Monoclinic Ga6PSb3As2 from first principles

This crystal was derived from Ga6PAs5 (C2; itself made from GaAs by substitution) by replacing 60% of the As by Sb in an ordered pattern.

Our DFT code relaxed the cell in HSE06, with our DFT code's soft PAW datasets, plane waves to 420 eV, Gaussian smearing of 0.02 eV. A copy was also relaxed with r2SCAN (our DFT code).

Computing times, on virtual CPUs of a shared AMD EPYC server
Method | k-points | One run
HSE06 (our DFT code) | 6×6×4 | 2.3 min on 8 CPUs
HSE06 (VASP) | 3×3×2 | not given
r2SCAN (our DFT code) | 6×6×4 | 3.4 min on 1 CPU
r2SCAN+D4 (VASP) | 6×6×4 | not given
HLE17 (VASP) | 6×6×4 | not given
PBE0-1/3 (our DFT code) | 3×3×2 | 96 s on 2 CPUs
One run is the wall time to compute the 12-atom cell from scratch, at fixed geometry with those k-points, plus any analysis of its bands, orbitals and charges, which differs between methods. Semilocal runs correct the energies, forces and stresses of HSE06 (VASP) and PBE0-1/3 (our DFT code) for a coarse k-mesh, and a single run's time leaves them out.

Spin-orbit coupling is left out of the properties listed below, though the crystal holds Sb. The formation energy's elemental references include orthorhombic P. A review of the runs doubts the band gap from LDA (CP2K) and LDA (VASP), as the result may owe much to the strain of another method's geometry.

The crystal is monoclinic (C2). Its primitive cell in fractional coordinates:
a, b, c = 7.202, 7.202, 8.316 Å; α, β, γ = 106.89°, 106.89°, 48.1°
P 0.7507 0.2493 0
Ga 0.9987 0.0111 0.2381
Ga 0.6696 0.674 0.5773
Ga 0.9889 0.0013 0.7619
Ga 0.3515 0.3349 0.9145
Ga 0.6651 0.6485 0.0855
Ga 0.326 0.3304 0.4227
Sb 0.7507 0.2493 0.5
Sb 0.4165 0.917 0.8352
Sb 0.083 0.5835 0.1648
As 0.4154 0.9161 0.33
As 0.0839 0.5846 0.67

At 0 K, PBEsol in our DFT code finds no imaginary vibration at the zone centre. Its HSE06 energy of mixing from Ga6PAs5 and Ga6PSb5 in the C2 structure is +32 meV/atom.

Property | Method and value
Band gap (eV) | HSE06 gives 0.67, r2SCAN gives 0.35
Formation energy (eV/atom) | HSE06 gives −0.318, r2SCAN gives −0.308
Volume per atom (Å³) | HSE06 gives 25.36, r2SCAN gives 25.24

In HSE06 the gap is direct. PBE0-1/3 typically makes a semiconductor's gap 1.1 eV too wide. The hybrid PBE0-1/3 in our DFT code disagrees on the band gap, giving 1.82 eV. Local-orbital LDA in the program CP2K disagrees on the band gap, giving 0.00 eV.